Computed properties of RuGeS (Pmn21)

The starting structure is that of FeAs2 (Pnnm), with Fe replaced by Ru and As replaced by equal parts of Ge and S in one ordered arrangement.

The geometry is from r2SCAN (VASP, 500 eV cutoff) under symmetry constraints. Values from PBE (Quantum ESPRESSO) and the machine-learned potential PET-OMat-S follow a separate relaxation.

Computing times, on virtual CPUs of a shared server
Method | k-points | One run
r2SCAN (VASP) | 8×5×4 | not given
r2SCAN (GPAW) | 8×5×4 | 1.9 min on 4 CPUs
PBE (Quantum ESPRESSO) | 8×5×4 | not given
r2SCAN+rVV10 (VASP) | 8×5×4 | not given
PET-OMat-S | n/a | under 1 s on 1 CPU
One run is the wall time to compute the 6-atom cell from scratch, at fixed geometry with those k-points, plus any analysis of its bands, orbitals and charges, which differs between methods.

The formation energy's elemental references include the S8 molecule.

The crystal is orthorhombic (Pmn21). Its primitive cell in POSCAR format:
RuGeS
1.0
2.9691 0 0
0 -5.3116 0
0 0 -6.0641
S Ge Ru
2 2 2
Direct
0 0.4236 0.3716
0.5 0.5764 0.8716
0 0.0795 0.6346
0.5 0.9205 0.1346
0 0.2754 0.9938
0.5 0.7246 0.4938

Property | r2SCAN | PBE | PET-OMat-S
Formation energy (eV/atom) | −0.491 | −0.424 | −0.421
Bulk modulus (GPa) | n/a | n/a | 142

At 0 K, PET-OMat-S finds no imaginary vibration in a supercell of 24 atoms.